Relaxed structures: Al2PSb

Films of Al2PSb with (11-20) faces were cut to different thicknesses. Each has the bulk's composition, and bare surfaces. Indices refer to the conventional cell of the ordered crystal (R3m). On the cubic axes of the simpler crystal in which P and Sb aren't told apart, (11-20) is of the type {110}. The in-plane lattice was held at the bulk's, and all atoms relaxed.

The (11-20) surface of Al2PSb (R3m), 6.2 Å film, relaxed in PBEsol:
12
Lattice="7.143 0.0001 0 -2.3549 6.702 0 0 0 17.1014" pbc="T T F"
Sb -1.2 5.937 6.093
P 3.595 2.477 6.464
Al 5.678 3.436 6.849
Al 3.476 0.192 7
Sb 0.224 2.374 8.551
Al 2.735 3.27 8.551
P 2.559 5.733 8.551
Al 4.882 6.426 8.551
Al 3.476 0.192 10.102
Al 5.678 3.436 10.253
P 3.595 2.477 10.637
Sb -1.2 5.937 11.008

The (11-20) surface of Al2PSb (R3m), 14.4 Å film, relaxed in PBEsol:
28
Lattice="7.143 0.0001 0 -2.3549 6.702 0 0 0 25.3042" pbc="T T F"
Sb -1.227 5.977 5.955
P 3.515 2.496 6.65
Al 5.573 3.553 6.892
Al 3.304 0.214 7.215
Al 4.731 6.549 8.288
Sb 0.123 2.448 8.486
Al 2.608 3.354 8.652
P 2.484 5.798 8.675
Sb -1.096 5.852 10.49
Al 5.876 3.241 10.569
Al 3.795 0.017 10.67
P 3.638 2.464 10.666
Sb 0.106 2.502 12.652
Al 2.615 3.362 12.652
P 2.487 5.81 12.652
Al 4.735 6.606 12.652
Al 3.795 0.017 14.634
P 3.638 2.464 14.638
Al 5.876 3.241 14.735
Sb -1.096 5.852 14.814
P 2.484 5.798 16.629
Al 2.608 3.354 16.652
Sb 0.123 2.448 16.819
Al 4.731 6.549 17.016
Al 3.304 0.214 18.089
Al 5.573 3.553 18.412
P 3.515 2.496 18.654
Sb -1.227 5.977 19.349

The (11-20) surface of Al2PSb (R3m), 18.5 Å film, relaxed in PBEsol:
36
Lattice="7.143 0.0001 0 -2.3549 6.702 0 0 0 29.4056" pbc="T T F"
Sb -1.24 5.978 5.937
P 3.493 2.498 6.691
Al 5.552 3.563 6.897
Al 3.272 0.211 7.244
Al 4.705 6.556 8.259
Sb 0.105 2.452 8.479
Al 2.588 3.36 8.692
P 2.466 5.805 8.703
Sb -1.106 5.86 10.447
Al 5.861 3.251 10.56
Al 3.78 0.025 10.704
P 3.624 2.475 10.711
Sb 0.095 2.51 12.636
Al 4.712 6.62 12.588
Al 2.6 3.376 12.702
P 2.47 5.826 12.699
Al 3.778 0.027 14.703
P 3.633 2.475 14.703
Al 5.864 3.27 14.703
Sb -1.09 5.859 14.703
Al 2.6 3.376 16.704
P 2.47 5.826 16.706
Sb 0.095 2.51 16.77
Al 4.712 6.62 16.818
Al 3.78 0.025 18.701
P 3.624 2.475 18.695
Al 5.861 3.251 18.846
Sb -1.106 5.86 18.959
Al 2.588 3.36 20.714
P 2.466 5.805 20.703
Sb 0.105 2.452 20.926
Al 4.705 6.556 21.147
Al 3.272 0.211 22.162
Al 5.552 3.563 22.509
P 3.493 2.498 22.715
Sb -1.24 5.978 23.469
